Relaxed structures: CrOCl

In a sheet of CrOCl, a fraction x of the Cr atoms was replaced by V. Every composition used one cell of 12 atoms with 4 of these sites, and the atoms and the in-plane lattice relaxed.

A sheet of CrOCl, spin-polarized, relaxed in PBE:
12
Lattice="-3.2086 3.882 0 -3.2086 -3.882 0 0 0 18.1234" pbc="T T F"
Cl -3.209 -1.941 6.512
Cl -3.209 1.941 6.512
Cr -1.604 -1.941 8.209
Cr -1.604 1.941 8.209
O -4.813 0 8.654
O -1.604 0 8.654
O -3.209 -1.941 9.469
O -3.209 1.941 9.469
Cr -3.209 0 9.914
Cr 0 0 9.914
Cl -4.813 0 11.611
Cl -1.604 0 11.611

A sheet of CrOCl, spin-polarized, relaxed in r2SCAN+rVV10:
12
Lattice="-3.1796 3.8496 0 -3.1796 -3.8496 0 0 0 18.1234" pbc="T T F"
Cl -3.18 -1.925 6.529
Cl -3.18 1.925 6.529
Cr -1.59 -1.925 8.221
Cr -1.59 1.925 8.221
O -4.769 0 8.647
O -1.59 0 8.647
O -3.18 -1.925 9.476
O -3.18 1.925 9.476
Cr -3.18 0 9.902
Cr 0 0 9.902
Cl -4.769 0 11.594
Cl -1.59 0 11.594

A sheet of VCr3O4Cl4, spin-polarized, relaxed in PBE:
12
Lattice="-3.2415 3.8539 0 -3.2415 -3.8539 0 0 0 18.1678" pbc="T T F"
Cl -3.266 -1.927 6.504
Cl -3.217 1.927 6.504
V -1.621 -1.927 8.173
Cr -1.621 1.927 8.25
O -4.862 0.036 8.702
O -1.621 -0.036 8.702
O -3.284 -1.927 9.488
O -3.199 1.927 9.488
Cr -3.242 0 9.955
Cr 0 0 9.955
Cl -4.862 0.02 11.643
Cl -1.621 -0.02 11.643

A sheet of VCrO2Cl2, spin-polarized, relaxed in PBE:
12
Lattice="-3.2657 3.8359 0 -3.2657 -3.8359 0 0 0 18.1973" pbc="T T F"
Cl -3.266 -1.918 6.538
Cl -3.266 1.918 6.538
Cr -1.633 -1.918 8.216
Cr -1.633 1.918 8.216
O -4.898 0 8.693
O -1.633 0 8.693
O -3.266 -1.918 9.479
O -3.266 1.918 9.479
V -3.266 0 9.974
V 0 0 9.974
Cl -4.898 0 11.691
Cl -1.633 0 11.691

A sheet of VCrO2Cl2, spin-polarized, relaxed in r2SCAN+rVV10:
12
Lattice="-3.2404 3.8098 0 -3.2404 -3.8098 0 0 0 18.1973" pbc="T T F"
Cl -3.24 -1.905 6.552
Cl -3.24 1.905 6.552
Cr -1.62 -1.905 8.225
Cr -1.62 1.905 8.225
O -4.861 0 8.689
O -1.62 0 8.689
O -3.24 -1.905 9.462
O -3.24 1.905 9.462
V -3.24 0 9.971
V 0 0 9.971
Cl -4.861 0 11.694
Cl -1.62 0 11.694

A sheet of V3CrO4Cl4, spin-polarized, relaxed in PBE:
12
Lattice="-3.3094 3.8138 0 -3.3094 -3.8138 0 0 0 18.2269" pbc="T T F"
Cl -3.309 -1.978 6.533
Cl -3.309 1.978 6.533
V -1.655 -1.907 8.23
V -1.655 1.907 8.23
O -4.899 0 8.728
O -1.72 0 8.728
O -3.309 -1.94 9.504
O -3.309 1.94 9.504
Cr -3.309 0 9.99
V 0 0 10.012
Cl -4.958 0 11.683
Cl -1.66 0 11.683

A sheet of VOCl, spin-polarized, relaxed in PBE:
12
Lattice="-3.3463 3.7789 0 -3.3463 -3.7789 0 0 0 18.2564" pbc="T T F"
Cl -3.346 -1.889 6.548
Cl -3.346 1.889 6.548
V -1.673 -1.889 8.225
V -1.673 1.889 8.225
O -5.019 0 8.738
O -1.673 0 8.738
O -3.346 -1.889 9.519
O -3.346 1.889 9.519
V -3.346 0 10.031
V 0 0 10.031
Cl -5.019 0 11.708
Cl -1.673 0 11.708
